Crystal record: Ru3Ir2Ni2 (R-3m)

Ru3Ir2Ni2 was derived from Ru3Rh2Co2 (R-3m; itself made from Rh by substitution) by replacing Rh by Ir, then replacing Co by Ni.

How was it computed?
Structure relaxed by r2SCAN in our DFT code. Relaxed separately: PBEsol (our DFT code) and the machine-learned potential MACE-MPA-0.

Computing times, on virtual CPUs of a shared AMD EPYC server
Method | k-points | One run
r2SCAN (our DFT code) | 17×17×17 | 3.2 min on 2 CPUs
r2SCAN (VASP) | 17×17×17 | not given
PBEsol (our DFT code) | 17×17×17 | 89 s on 2 CPUs
r2SCAN+rVV10 (our DFT code) | 17×17×17 | 2.3 min on 6 CPUs
MACE-MPA-0 | n/a | under 1 s on 1 CPU
One run is the wall time to compute the 7-atom cell from scratch, at fixed geometry with those k-points, plus any analysis of its bands, orbitals and charges, which differs between methods.

The properties listed below are for a state with no moment on Ni. The density of states is a broadened average over interpolated bands, and can be 20% or more from the value at the Fermi level itself.

Where are the atoms?
data_Ru3Ir2Ni2
_symmetry_space_group_name_H-M 'R-3m'
_symmetry_Int_Tables_number 166
_cell_length_a 2.662
_cell_length_b 2.662
_cell_length_c 44.563
_cell_angle_alpha 90
_cell_angle_beta 90
_cell_angle_gamma 120
loop_
_atom_site_label
_atom_site_fract_x
_atom_site_fract_y
_atom_site_fract_z
Ni1 0 0 0.0715
Ru1 0 0 0.2152
Ru2 0 0 0.5
Ir1 0 0 0.3584

What does the calculation predict?
Property | Method and value
Formation energy (eV/atom) | r2SCAN gives 0.117, PBEsol gives 0.101, MACE-MPA-0 gives 0.110
Volume per atom (Å³) | r2SCAN gives 13.02, PBEsol gives 12.88, MACE-MPA-0 gives 13.40
Bulk modulus (GPa) | PBEsol gives 318, MACE-MPA-0 gives 281
Density of states at E_F (states/eV per atom) | r2SCAN gives 1.21, PBEsol gives 1.26
Shear modulus (GPa) | PBEsol gives 179, MACE-MPA-0 gives 151

It has no band gap in r2SCAN, and the states at the Fermi level are mainly Ru d, Ni d and Ir d.

What is known of its stability?
At 0 K, MACE-MPA-0 finds no imaginary vibration at the zone centre. In r2SCAN it is unstable against its elements.